Relaxed structures: CuIn

In CuIn, every Cu atom was replaced by Ni or Pd. Each began in the structure of CuIn, and the atoms and the lattice relaxed within its symmetry.

CuIn (P6/mmm), relaxed in SCAN (VASP):
{"group": "P6/mmm", "cell": {"a": 5.276, "c": 4.493}, "sites": [["Cu", "3f", 0, 0.5, 0], ["In", "1a", 0, 0, 0], ["In", "2d", "1/3", "2/3", 0.5]]}

CuIn (P6/mmm), relaxed in HSE06 (our DFT code):
{"group": "P6/mmm", "cell": {"a": 5.354, "c": 4.545}, "sites": [["Cu", "3f", 0, 0.5, 0], ["In", "1a", 0, 0, 0], ["In", "2d", "1/3", "2/3", 0.5]]}

CuIn (P6/mmm), relaxed in HSEsol (our DFT code):
{"group": "P6/mmm", "cell": {"a": 5.281, "c": 4.484}, "sites": [["Cu", "3f", 0, 0.5, 0], ["In", "1a", 0, 0, 0], ["In", "2d", "1/3", "2/3", 0.5]]}

NiIn (P6/mmm), relaxed in r2SCAN (our DFT code):
{"group": "P6/mmm", "cell": {"a": 5.219, "c": 4.331}, "sites": [["In", "1a", 0, 0, 0], ["In", "2d", "1/3", "2/3", 0.5], ["Ni", "3f", 0, 0.5, 0]]}

NiIn (P6/mmm), relaxed in PBEsol (our DFT code):
{"group": "P6/mmm", "cell": {"a": 5.194, "c": 4.309}, "sites": [["In", "1a", 0, 0, 0], ["In", "2d", "1/3", "2/3", 0.5], ["Ni", "3f", 0, 0.5, 0]]}

NiIn (P6/mmm), relaxed in HSE06 (our DFT code):
{"group": "P6/mmm", "cell": {"a": 5.234, "c": 4.312}, "sites": [["In", "1a", 0, 0, 0], ["In", "2d", "1/3", "2/3", 0.5], ["Ni", "3f", 0, 0.5, 0]]}

NiIn (P6/mmm), relaxed in HSEsol (our DFT code):
{"group": "P6/mmm", "cell": {"a": 5.174, "c": 4.263}, "sites": [["In", "1a", 0, 0, 0], ["In", "2d", "1/3", "2/3", 0.5], ["Ni", "3f", 0, 0.5, 0]]}

PdIn (P6/mmm), relaxed in SCAN (VASP):
{"group": "P6/mmm", "cell": {"a": 5.581, "c": 4.465}, "sites": [["In", "1a", 0, 0, 0], ["In", "2d", "1/3", "2/3", 0.5], ["Pd", "3f", 0, 0.5, 0]]}

PdIn (P6/mmm), relaxed in HSEsol (our DFT code):
{"group": "P6/mmm", "cell": {"a": 5.559, "c": 4.414}, "sites": [["In", "1a", 0, 0, 0], ["In", "2d", "1/3", "2/3", 0.5], ["Pd", "3f", 0, 0.5, 0]]}

NiIn (P6/mmm), held on the lattice of CuIn, spin-polarized, relaxed in r2SCAN (our DFT code):
{"group": "P6/mmm", "cell": {"a": 5.311, "c": 4.507}, "sites": [["In", "1a", 0, 0, 0], ["In", "2d", "1/3", "2/3", 0.5], ["Ni", "3f", 0, 0.5, 0]]}

NiIn (P6/mmm), held on the lattice of CuIn, spin-polarized, relaxed in PBEsol (our DFT code):
{"group": "P6/mmm", "cell": {"a": 5.281, "c": 4.478}, "sites": [["In", "1a", 0, 0, 0], ["In", "2d", "1/3", "2/3", 0.5], ["Ni", "3f", 0, 0.5, 0]]}

NiIn (P6/mmm), held on the lattice of CuIn, spin-polarized, relaxed in HSE06 (our DFT code):
{"group": "P6/mmm", "cell": {"a": 5.354, "c": 4.546}, "sites": [["In", "1a", 0, 0, 0], ["In", "2d", "1/3", "2/3", 0.5], ["Ni", "3f", 0, 0.5, 0]]}

NiIn (P6/mmm), held on the lattice of CuIn, spin-polarized, relaxed in HSEsol (our DFT code):
{"group": "P6/mmm", "cell": {"a": 5.282, "c": 4.481}, "sites": [["In", "1a", 0, 0, 0], ["In", "2d", "1/3", "2/3", 0.5], ["Ni", "3f", 0, 0.5, 0]]}
